Relaxed structures: RhIn2

Films of RhIn2 were cut with (110), (111) or (311) faces. Each has the bulk's composition, and bare surfaces. The in-plane lattice was held at the bulk's, and all atoms relaxed.

RhIn2 (Fm-3m), relaxed in LDA (our DFT code):
{"group": "Fm-3m", "cell": {"a": 6.225}, "sites": [["In", "8c", 0.25, 0.25, 0.25], ["Rh", "4a", 0, 0, 0]]}

RhIn2 (Fm-3m), relaxed in r2SCAN+SOC (our DFT code):
{"group": "Fm-3m", "cell": {"a": 6.32}, "sites": [["In", "8c", 0.25, 0.25, 0.25], ["Rh", "4a", 0, 0, 0]]}

The (110) surface of RhIn2 (Fm-3m), 11.1 Å film, relaxed in r2SCAN (our DFT code):
15
Lattice="4.4696 0 0 0 6.3209 0 0 0 21.8916" pbc="T T F"
In 0 1.634 6.477
In 0 4.687 6.477
Rh 2.235 3.16 6.598
Rh 0 0 8.638
In 2.235 1.577 8.743
In 2.235 4.744 8.743
In 0 1.555 10.946
Rh 2.235 3.16 10.946
In 0 4.766 10.946
In 2.235 1.577 13.149
In 2.235 4.744 13.149
Rh 0 0 13.254
Rh 2.235 3.16 15.294
In 0 1.634 15.415
In 0 4.687 15.415

The (110) surface of RhIn2 (Fm-3m), 11.1 Å film, relaxed in PBEsol (Quantum ESPRESSO):
15
Lattice="4.4394 0 0 0 6.2782 0 0 0 21.8916" pbc="T T F"
In 0 1.62 6.498
In 0 4.659 6.498
Rh 2.22 3.139 6.616
Rh 0 0 8.656
In 2.22 1.567 8.754
In 2.22 4.711 8.754
In 0 1.545 10.946
Rh 2.22 3.139 10.946
In 0 4.733 10.946
In 2.22 1.567 13.138
In 2.22 4.711 13.138
Rh 0 0 13.235
Rh 2.22 3.139 15.276
In 0 1.62 15.394
In 0 4.659 15.394

The (110) surface of RhIn2 (Fm-3m), 11.1 Å film, relaxed in LDA (our DFT code):
15
Lattice="4.4019 0 0 0 6.2252 0 0 0 21.8916" pbc="T T F"
In 0 1.607 6.538
In 0 4.618 6.538
Rh 2.201 3.113 6.661
Rh 0 0 8.677
In 2.201 1.551 8.776
In 2.201 4.674 8.776
In 0 1.532 10.946
Rh 2.201 3.113 10.946
In 0 4.693 10.946
In 2.201 1.551 13.115
In 2.201 4.674 13.115
Rh 0 0 13.215
Rh 2.201 3.113 15.231
In 0 1.607 15.354
In 0 4.618 15.354

The (110) surface of RhIn2 (Fm-3m), 11.1 Å film, relaxed in r2SCAN+SOC (our DFT code):
15
Lattice="4.4685 0 0 0 6.3194 0 0 0 21.8916" pbc="T T F"
In 0 1.634 6.477
In 0 4.686 6.477
Rh 2.234 3.16 6.597
Rh 0 0 8.637
In 2.234 1.577 8.743
In 2.234 4.742 8.743
In 0 1.554 10.946
Rh 2.234 3.16 10.946
In 0 4.765 10.946
In 2.234 1.577 13.148
In 2.234 4.742 13.148
Rh 0 0 13.255
Rh 2.234 3.16 15.294
In 0 1.634 15.414
In 0 4.686 15.414

The (111) surface of RhIn2 (Fm-3m), 10.9 Å film, relaxed in r2SCAN (our DFT code):
9
Lattice="4.4696 0 0 -2.2348 3.8708 0 0 0 22.075" pbc="T T F"
In 0 0 6.601
Rh 2.235 1.29 7.419
In 0 2.581 8.319
In 2.235 1.29 10.129
Rh 0 2.581 11.037
In 0 0 11.946
In 0 2.581 13.756
Rh 0 0 14.656
In 2.235 1.29 15.474

The (111) surface of RhIn2 (Fm-3m), 10.9 Å film, relaxed in PBEsol (Quantum ESPRESSO):
9
Lattice="4.4394 0 0 -2.2197 3.8446 0 0 0 22.075" pbc="T T F"
In 0 0 6.616
Rh 2.22 1.282 7.438
In 0 2.563 8.334
In 2.22 1.282 10.133
Rh 0 2.563 11.037
In 0 0 11.942
In 0 2.563 13.741
Rh 0 0 14.637
In 2.22 1.282 15.459

The (111) surface of RhIn2 (Fm-3m), 10.9 Å film, relaxed in LDA (our DFT code):
9
Lattice="4.4019 0 0 -2.2009 3.8121 0 0 0 22.075" pbc="T T F"
In 0 0 6.658
Rh 2.201 1.271 7.473
In 0 2.541 8.356
In 2.201 1.271 10.143
Rh 0 2.541 11.037
In 0 0 11.932
In 0 2.541 13.719
Rh 0 0 14.602
In 2.201 1.271 15.417

The (111) surface of RhIn2 (Fm-3m), 10.9 Å film, relaxed in r2SCAN+SOC (our DFT code):
9
Lattice="4.4685 0 0 -2.2343 3.8698 0 0 0 22.075" pbc="T T F"
In 0 0 6.6
Rh 2.234 1.29 7.42
In 0 2.58 8.319
In 2.234 1.29 10.129
Rh 0 2.58 11.037
In 0 0 11.946
In 0 2.58 13.756
Rh 0 0 14.655
In 2.234 1.29 15.475

The (311) surface of RhIn2 (Fm-3m), 11.4 Å film, relaxed in r2SCAN (our DFT code):
18
Lattice="4.4696 0 0 -2.2348 7.4119 0 0 0 23.4264" pbc="T T F"
In 0 6.643 6.576
Rh 0 4.106 7.059
In 0 1.496 7.515
In 2.235 3.533 8.32
Rh 2.235 0.729 8.762
In 0 5.386 9.428
In 2.235 7.395 10.25
Rh 2.235 4.733 10.818
In 2.235 2.037 11.176
In 0 4.028 12.251
Rh 0 1.331 12.609
In 2.235 6.081 13.177
In 2.235 0.678 13.999
Rh 0 5.335 14.664
In 0 2.531 15.107
In 2.235 4.568 15.911
Rh 2.235 1.958 16.367
In 0 6.833 16.85

The (311) surface of RhIn2 (Fm-3m), 11.4 Å film, relaxed in PBEsol (Quantum ESPRESSO):
18
Lattice="4.4394 0 0 -2.2197 7.3619 0 0 0 23.4264" pbc="T T F"
In 0 6.593 6.603
Rh 0 4.071 7.092
In 0 1.467 7.508
In 2.22 3.498 8.344
Rh 2.22 0.726 8.787
In 0 5.352 9.441
In 2.22 7.349 10.254
Rh 2.22 4.702 10.824
In 2.22 2.023 11.179
In 0 4 12.247
Rh 0 1.321 12.602
In 2.22 6.036 13.172
In 2.22 0.671 13.985
Rh 0 5.297 14.639
In 0 2.525 15.082
In 2.22 4.557 15.918
Rh 2.22 1.952 16.334
In 0 6.793 16.823

The (311) surface of RhIn2 (Fm-3m), 11.4 Å film, relaxed in LDA (our DFT code):
18
Lattice="4.4019 0 0 -2.2009 7.2997 0 0 0 23.4264" pbc="T T F"
In 0 6.533 6.651
Rh 0 4.032 7.149
In 0 1.438 7.52
In 2.201 3.457 8.383
Rh 2.201 0.722 8.817
In 0 5.314 9.465
In 2.201 7.291 10.263
Rh 2.201 4.663 10.834
In 2.201 2.006 11.188
In 0 3.967 12.238
Rh 0 1.309 12.592
In 2.201 5.981 13.163
In 2.201 0.658 13.962
Rh 0 5.25 14.609
In 0 2.515 15.043
In 2.201 4.535 15.906
Rh 2.201 1.941 16.277
In 0 6.739 16.776

The (311) surface of RhIn2 (Fm-3m), 11.4 Å film, relaxed in r2SCAN+SOC (our DFT code):
18
Lattice="4.4685 0 0 -2.2343 7.4102 0 0 0 23.4264" pbc="T T F"
In 0 6.644 6.577
Rh 0 4.106 7.059
In 0 1.496 7.515
In 2.234 3.532 8.321
Rh 2.234 0.73 8.762
In 0 5.386 9.427
In 2.234 7.394 10.249
Rh 2.234 4.732 10.818
In 2.234 2.036 11.177
In 0 4.027 12.25
Rh 0 1.331 12.609
In 2.234 6.079 13.177
In 2.234 0.677 13.999
Rh 0 5.333 14.664
In 0 2.531 15.106
In 2.234 4.567 15.911
Rh 2.234 1.957 16.367
In 0 6.83 16.849
